Relaxed structures: V3Mo4

In V3Mo4, one Mo atom in 16 (next to 2 Mo and 6 V) was replaced by Hf or W. All runs used one cell of 28 atoms, in which the atoms and the lattice relaxed.

V3Mo4 (R-3), relaxed in HSE06:
{"group": "R-3", "cell": {"a": 11.43, "c": 5.299}, "sites": [["Mo", "3a", 0, 0, 0], ["Mo", "3b", 0, 0, 0.5], ["Mo", "18f", 0.0478, 0.2394, 0.6678], ["V", "18f", 0.0481, 0.2392, 0.1654]]}

Hf substituting for Mo (next to 2 Mo and 6 V) in V3Mo4 (R-3), 1 in 16, relaxed in r2SCAN:
{"group": "R-3", "cell": {"a": 11.555, "c": 10.675}, "sites": [["Hf", "3a", 0, 0, 0], ["Mo", "3b", 0, 0, 0.5], ["Mo", "6c", 0, 0, 0.2548], ["Mo", "18f", 0.047, 0.2388, 0.6654], ["Mo", "18f", 0.0474, 0.2384, 0.1658], ["V", "18f", 0.0487, 0.2458, 0.9151], ["V", "18f", 0.0487, 0.2392, 0.4176]]}

Hf substituting for Mo (next to 2 Mo and 6 V) in V3Mo4 (R-3), 1 in 16, relaxed in PBEsol:
{"group": "R-3", "cell": {"a": 11.461, "c": 10.616}, "sites": [["Hf", "3a", 0, 0, 0], ["Mo", "3b", 0, 0, 0.5], ["Mo", "6c", 0, 0, 0.2543], ["Mo", "18f", 0.0473, 0.239, 0.6656], ["Mo", "18f", 0.0476, 0.2391, 0.1661], ["V", "18f", 0.0486, 0.2451, 0.9153], ["V", "18f", 0.0486, 0.2389, 0.4175]]}

Hf substituting for Mo (next to 2 Mo and 6 V) in V3Mo4 (R-3), 1 in 16, relaxed in r2SCAN+SOC:
{"group": "R-3", "cell": {"a": 11.554, "c": 10.676}, "sites": [["Hf", "3a", 0, 0, 0], ["Mo", "3b", 0, 0, 0.5], ["Mo", "6c", 0, 0, 0.2547], ["Mo", "18f", 0.047, 0.2388, 0.6654], ["Mo", "18f", 0.0474, 0.2384, 0.1657], ["V", "18f", 0.0486, 0.2392, 0.4176], ["V", "18f", 0.0487, 0.2457, 0.9151]]}

Hf substituting for Mo (next to 2 Mo and 6 V) in V3Mo4 (R-3), 1 in 16, relaxed in HSE06:
{"group": "R-3", "cell": {"a": 11.515, "c": 10.601}, "sites": [["Hf", "3a", 0, 0, 0], ["Mo", "3b", 0, 0, 0.5], ["Mo", "6c", 0, 0, 0.2555], ["Mo", "18f", 0.0466, 0.2388, 0.665], ["Mo", "18f", 0.0468, 0.238, 0.1656], ["V", "18f", 0.0485, 0.2465, 0.9148], ["V", "18f", 0.0487, 0.2395, 0.4176]]}

W substituting for Mo (next to 2 Mo and 6 V) in V3Mo4 (R-3), 1 in 16, relaxed in r2SCAN:
{"group": "R-3", "cell": {"a": 11.499, "c": 10.645}, "sites": [["Mo", "3b", 0, 0, 0.5], ["Mo", "6c", 0, 0, 0.2504], ["Mo", "18f", 0.0477, 0.2392, 0.666], ["Mo", "18f", 0.0478, 0.239, 0.1657], ["V", "18f", 0.0482, 0.2392, 0.4173], ["V", "18f", 0.0482, 0.2397, 0.9171], ["W", "3a", 0, 0, 0]]}

W substituting for Mo (next to 2 Mo and 6 V) in V3Mo4 (R-3), 1 in 16, relaxed in PBEsol:
{"group": "R-3", "cell": {"a": 11.422, "c": 10.575}, "sites": [["Mo", "3b", 0, 0, 0.5], ["Mo", "6c", 0, 0, 0.2504], ["Mo", "18f", 0.0477, 0.2394, 0.6659], ["Mo", "18f", 0.0479, 0.2392, 0.1658], ["V", "18f", 0.0482, 0.2391, 0.4172], ["V", "18f", 0.0482, 0.2396, 0.9171], ["W", "3a", 0, 0, 0]]}

W substituting for Mo (next to 2 Mo and 6 V) in V3Mo4 (R-3), 1 in 16, relaxed in r2SCAN+SOC:
{"group": "R-3", "cell": {"a": 11.499, "c": 10.646}, "sites": [["Mo", "3b", 0, 0, 0.5], ["Mo", "6c", 0, 0, 0.2504], ["Mo", "18f", 0.0477, 0.2393, 0.666], ["Mo", "18f", 0.0478, 0.2389, 0.1657], ["V", "18f", 0.0482, 0.2392, 0.4173], ["V", "18f", 0.0482, 0.2397, 0.9171], ["W", "3a", 0, 0, 0]]}

W substituting for Mo (next to 2 Mo and 6 V) in V3Mo4 (R-3), 1 in 16, relaxed in HSE06:
{"group": "R-3", "cell": {"a": 11.435, "c": 10.601}, "sites": [["Mo", "3b", 0, 0, 0.5], ["Mo", "6c", 0, 0, 0.2506], ["Mo", "18f", 0.0476, 0.2393, 0.6659], ["Mo", "18f", 0.0478, 0.239, 0.1657], ["V", "18f", 0.0482, 0.2399, 0.9171], ["V", "18f", 0.0482, 0.2392, 0.4173], ["W", "3a", 0, 0, 0]]}
